Computed properties of SCl6 (Im-3m)

This crystal was derived from MoF6 (Im-3m) by replacing F by Cl, then replacing Mo by S.

How was it computed?
The geometry is from r2SCAN+rVV10 (VASP, 450 eV cutoff) under symmetry constraints. Single-point runs followed with LDA (GPAW). Values from rev-vdW-DF2 (VASP) follow a separate relaxation.

Computing times, on virtual CPUs of a shared AMD EPYC server
Method | k-points | One run
r2SCAN+rVV10 (VASP) | 7×7×7 | not given
rev-vdW-DF2 (VASP) | 7×7×7 | not given
LDA (GPAW) | 7×7×7 | 1.9 min on 2 CPUs
rSCAN (GPAW) | 7×7×7 | 2.3 min on 2 CPUs
One run is the wall time to compute the 7-atom cell from scratch, at fixed geometry with those k-points, plus any analysis of its bands, orbitals and charges, which differs between methods.

A machine-learned potential finds that this structure, once disturbed, distorts and gains at least 209 meV per atom. The formation energy's elemental references include the S8 molecule. The density of states is a broadened average over interpolated bands, and can be 20% or more from the value at the Fermi level itself.

Where are the atoms?
The crystal is cubic (Im-3m). Its primitive cell in fractional coordinates:
a, b, c = 6.129, 6.129, 6.129 Å; α, β, γ = 109.47°, 109.47°, 109.47°
Cl 0.6952 0.6952 0
Cl 0.3048 0.3048 0
Cl 0 0.3048 0.3048
Cl 0 0.6952 0.6952
Cl 0.6952 0 0.6952
Cl 0.3048 0 0.3048
S 0 0 0

What does the calculation predict?
Method | Formation energy (eV/atom) | Volume per atom (Å³) | Density of states at E_F (states/eV per atom)
r2SCAN+rVV10 | −0.069 | 25.32 | 0.78
rev-vdW-DF2 | −0.087 | 25.26 | 0.91
LDA | n/a | n/a | 0.96

It has no band gap in r2SCAN+rVV10, and the states at the Fermi level are mainly Cl p. Local-orbital LDA in the program SIESTA disagrees on the formation energy, giving −0.350 eV/atom.

What is known of its stability?
At 0 K, local-orbital LDA in the program SIESTA finds it unstable, with imaginary vibration at the zone centre (down to 99i cm⁻¹).